Relaxed structures: NaF

In NaF, every F atom was replaced by H, Cl or Br. Each began in the structure of NaF, and the atoms and the lattice relaxed within its symmetry.

NaF (Fm-3m), relaxed in r2SCAN (GPAW):
{"group": "Fm-3m", "cell": {"a": 4.61}, "sites": [["F", "4b", 0, 0, 0.5], ["Na", "4a", 0, 0, 0]]}

NaH (Fm-3m), relaxed in PBE+SOC (SIESTA):
{"group": "Fm-3m", "cell": {"a": 4.84}, "sites": [["H", "4b", 0, 0, 0.5], ["Na", "4a", 0, 0, 0]]}

NaCl (Fm-3m), relaxed in PBE+SOC (SIESTA):
{"group": "Fm-3m", "cell": {"a": 5.709}, "sites": [["Cl", "4b", 0, 0, 0.5], ["Na", "4a", 0, 0, 0]]}

NaBr (Fm-3m), relaxed in PBE+SOC (SIESTA):
{"group": "Fm-3m", "cell": {"a": 6.046}, "sites": [["Br", "4b", 0, 0, 0.5], ["Na", "4a", 0, 0, 0]]}
